Trigonal TaWV2C4 from first principles

TaWV2C4 was modelled from TaWMo2C4 (P3m1; itself made from MoC by substitution) by replacing Mo by V.

We optimised the atoms and lattice with plane-wave r2SCAN, keeping the symmetry. We then ran the hybrid HSE06 on the result. For comparison we relaxed it with PBEsol.

Computing times, on virtual CPUs of a shared AMD EPYC server
Method | k-points | One run
r2SCAN | 15×15×4 | 64 s on 1 CPU
PBEsol | 15×15×4 | 46 s on 1 CPU
r2SCAN+SOC | 15×15×4 | 2.9 min on 1 CPU
HSE06 | 12×12×3 | 57 s on 4 CPUs
One run is the wall time to compute the 8-atom cell from scratch, at fixed geometry with those k-points, plus any analysis of its bands, orbitals and charges, which differs between methods.

The formation energy's elemental references include diamond-cubic C. HSE06 tends to make a metal's bands too wide and its moments too large, so a GGA is often nearer to measurement. The density of states is a broadened average over interpolated bands, and can be 20% or more from the value at the Fermi level itself.

data_TaWV2C4
_symmetry_space_group_name_H-M 'P3m1'
_symmetry_Int_Tables_number 156
_cell_length_a 2.92
_cell_length_b 2.92
_cell_length_c 10.973
_cell_angle_alpha 90
_cell_angle_beta 90
_cell_angle_gamma 120
loop_
_atom_site_label
_atom_site_fract_x
_atom_site_fract_y
_atom_site_fract_z
C1 0.3333 0.6667 0.1161
C2 0.3333 0.6667 0.3686
C3 0.3333 0.6667 0.6396
C4 0.3333 0.6667 0.877
V1 0 0 0.9935
V2 0 0 0.7566
Ta1 0 0 0.5054
W1 0 0 0.2431

At 0 K, PBEsol finds no imaginary vibration in a supercell of 400 atoms.

Property | Method and value
Formation energy (eV/atom) | r2SCAN gives −0.206, PBEsol gives −0.181
Volume per atom (Å³) | r2SCAN gives 10.13, PBEsol gives 9.95
Bulk modulus (GPa) | PBEsol gives 325
Density of states at E_F (states/eV per atom) | r2SCAN gives 0.76, HSE06 gives 0.58, PBEsol gives 0.80
Shear modulus (GPa) | PBEsol gives 156
Debye temperature from elasticity (K) | PBEsol gives 588

It has no band gap in r2SCAN. It has none in HSE06 either.